Relaxed structures: HfZrMoIr

In HfZrMoIr, every Ir atom was replaced by Cu, Rh or Au. Each began in the structure of HfZrMoIr, and the atoms and the lattice relaxed within its symmetry.

HfZrMoIr (F-43m), relaxed in BEEF-vdW (VASP):
{"group": "F-43m", "cell": {"a": 6.599}, "sites": [["Hf", "4a", 0, 0, 0], ["Ir", "4d", 0.25, 0.25, 0.75], ["Mo", "4c", 0.25, 0.25, 0.25], ["Zr", "4b", 0, 0, 0.5]]}

HfZrMoIr (F-43m), relaxed in r2SCAN+rVV10 (our DFT code):
{"group": "F-43m", "cell": {"a": 6.542}, "sites": [["Hf", "4a", 0, 0, 0], ["Ir", "4d", 0.25, 0.25, 0.75], ["Mo", "4c", 0.25, 0.25, 0.25], ["Zr", "4b", 0, 0, 0.5]]}

HfZrMoIr (F-43m), relaxed in optB88-vdW (SIESTA):
{"group": "F-43m", "cell": {"a": 6.585}, "sites": [["Hf", "4a", 0, 0, 0], ["Ir", "4d", 0.25, 0.25, 0.75], ["Mo", "4c", 0.25, 0.25, 0.25], ["Zr", "4b", 0, 0, 0.5]]}

HfZrMoCu (F-43m), relaxed in PBEsol (our DFT code):
{"group": "F-43m", "cell": {"a": 6.507}, "sites": [["Cu", "4d", 0.25, 0.25, 0.75], ["Hf", "4a", 0, 0, 0], ["Mo", "4c", 0.25, 0.25, 0.25], ["Zr", "4b", 0, 0, 0.5]]}

HfZrMoCu (F-43m), relaxed in LDA (Quantum ESPRESSO):
{"group": "F-43m", "cell": {"a": 6.447}, "sites": [["Cu", "4d", 0.25, 0.25, 0.75], ["Hf", "4a", 0, 0, 0], ["Mo", "4c", 0.25, 0.25, 0.25], ["Zr", "4b", 0, 0, 0.5]]}

HfZrMoCu (F-43m), relaxed in r2SCAN+rVV10 (our DFT code):
{"group": "F-43m", "cell": {"a": 6.54}, "sites": [["Cu", "4d", 0.25, 0.25, 0.75], ["Hf", "4a", 0, 0, 0], ["Mo", "4c", 0.25, 0.25, 0.25], ["Zr", "4b", 0, 0, 0.5]]}

HfZrMoCu (F-43m), relaxed in HSE06 (our DFT code):
{"group": "F-43m", "cell": {"a": 6.571}, "sites": [["Cu", "4d", 0.25, 0.25, 0.75], ["Hf", "4a", 0, 0, 0], ["Mo", "4c", 0.25, 0.25, 0.25], ["Zr", "4b", 0, 0, 0.5]]}

HfZrMoCu (F-43m), relaxed in optB88-vdW (SIESTA):
{"group": "F-43m", "cell": {"a": 6.576}, "sites": [["Cu", "4d", 0.25, 0.25, 0.75], ["Hf", "4a", 0, 0, 0], ["Mo", "4c", 0.25, 0.25, 0.25], ["Zr", "4b", 0, 0, 0.5]]}

HfZrMoRh (F-43m), relaxed in LDA (Quantum ESPRESSO):
{"group": "F-43m", "cell": {"a": 6.45}, "sites": [["Hf", "4a", 0, 0, 0], ["Mo", "4c", 0.25, 0.25, 0.25], ["Rh", "4d", 0.25, 0.25, 0.75], ["Zr", "4b", 0, 0, 0.5]]}

HfZrMoRh (F-43m), relaxed in r2SCAN+rVV10 (our DFT code):
{"group": "F-43m", "cell": {"a": 6.538}, "sites": [["Hf", "4a", 0, 0, 0], ["Mo", "4c", 0.25, 0.25, 0.25], ["Rh", "4d", 0.25, 0.25, 0.75], ["Zr", "4b", 0, 0, 0.5]]}

HfZrMoRh (F-43m), relaxed in optB88-vdW (SIESTA):
{"group": "F-43m", "cell": {"a": 6.582}, "sites": [["Hf", "4a", 0, 0, 0], ["Mo", "4c", 0.25, 0.25, 0.25], ["Rh", "4d", 0.25, 0.25, 0.75], ["Zr", "4b", 0, 0, 0.5]]}

HfZrMoAu (F-43m), relaxed in PBEsol (our DFT code):
{"group": "F-43m", "cell": {"a": 6.643}, "sites": [["Au", "4d", 0.25, 0.25, 0.75], ["Hf", "4a", 0, 0, 0], ["Mo", "4c", 0.25, 0.25, 0.25], ["Zr", "4b", 0, 0, 0.5]]}

HfZrMoAu (F-43m), relaxed in BEEF-vdW (VASP):
{"group": "F-43m", "cell": {"a": 6.745}, "sites": [["Au", "4d", 0.25, 0.25, 0.75], ["Hf", "4a", 0, 0, 0], ["Mo", "4c", 0.25, 0.25, 0.25], ["Zr", "4b", 0, 0, 0.5]]}

HfZrMoAu (F-43m), relaxed in LDA (Quantum ESPRESSO):
{"group": "F-43m", "cell": {"a": 6.587}, "sites": [["Au", "4d", 0.25, 0.25, 0.75], ["Hf", "4a", 0, 0, 0], ["Mo", "4c", 0.25, 0.25, 0.25], ["Zr", "4b", 0, 0, 0.5]]}

HfZrMoAu (F-43m), relaxed in r2SCAN+rVV10 (our DFT code):
{"group": "F-43m", "cell": {"a": 6.676}, "sites": [["Au", "4d", 0.25, 0.25, 0.75], ["Hf", "4a", 0, 0, 0], ["Mo", "4c", 0.25, 0.25, 0.25], ["Zr", "4b", 0, 0, 0.5]]}

HfZrMoAu (F-43m), relaxed in HSE06 (our DFT code):
{"group": "F-43m", "cell": {"a": 6.696}, "sites": [["Au", "4d", 0.25, 0.25, 0.75], ["Hf", "4a", 0, 0, 0], ["Mo", "4c", 0.25, 0.25, 0.25], ["Zr", "4b", 0, 0, 0.5]]}

HfZrMoAu (F-43m), relaxed in optB88-vdW (SIESTA):
{"group": "F-43m", "cell": {"a": 6.722}, "sites": [["Au", "4d", 0.25, 0.25, 0.75], ["Hf", "4a", 0, 0, 0], ["Mo", "4c", 0.25, 0.25, 0.25], ["Zr", "4b", 0, 0, 0.5]]}

HfZrMoCu (F-43m), held on the lattice of HfZrMoIr, relaxed in r2SCAN (our DFT code):
{"group": "F-43m", "cell": {"a": 6.563}, "sites": [["Cu", "4d", 0.25, 0.25, 0.75], ["Hf", "4a", 0, 0, 0], ["Mo", "4c", 0.25, 0.25, 0.25], ["Zr", "4b", 0, 0, 0.5]]}

HfZrMoCu (F-43m), held on the lattice of HfZrMoIr, relaxed in PBEsol (our DFT code):
{"group": "F-43m", "cell": {"a": 6.512}, "sites": [["Cu", "4d", 0.25, 0.25, 0.75], ["Hf", "4a", 0, 0, 0], ["Mo", "4c", 0.25, 0.25, 0.25], ["Zr", "4b", 0, 0, 0.5]]}

HfZrMoCu (F-43m), held on the lattice of HfZrMoIr, relaxed in LDA (Quantum ESPRESSO):
{"group": "F-43m", "cell": {"a": 6.461}, "sites": [["Cu", "4d", 0.25, 0.25, 0.75], ["Hf", "4a", 0, 0, 0], ["Mo", "4c", 0.25, 0.25, 0.25], ["Zr", "4b", 0, 0, 0.5]]}

HfZrMoCu (F-43m), held on the lattice of HfZrMoIr, relaxed in r2SCAN+rVV10 (our DFT code):
{"group": "F-43m", "cell": {"a": 6.542}, "sites": [["Cu", "4d", 0.25, 0.25, 0.75], ["Hf", "4a", 0, 0, 0], ["Mo", "4c", 0.25, 0.25, 0.25], ["Zr", "4b", 0, 0, 0.5]]}

HfZrMoCu (F-43m), held on the lattice of HfZrMoIr, relaxed in HSE06 (our DFT code):
{"group": "F-43m", "cell": {"a": 6.548}, "sites": [["Cu", "4d", 0.25, 0.25, 0.75], ["Hf", "4a", 0, 0, 0], ["Mo", "4c", 0.25, 0.25, 0.25], ["Zr", "4b", 0, 0, 0.5]]}

HfZrMoCu (F-43m), held on the lattice of HfZrMoIr, relaxed in optB88-vdW (SIESTA):
{"group": "F-43m", "cell": {"a": 6.585}, "sites": [["Cu", "4d", 0.25, 0.25, 0.75], ["Hf", "4a", 0, 0, 0], ["Mo", "4c", 0.25, 0.25, 0.25], ["Zr", "4b", 0, 0, 0.5]]}
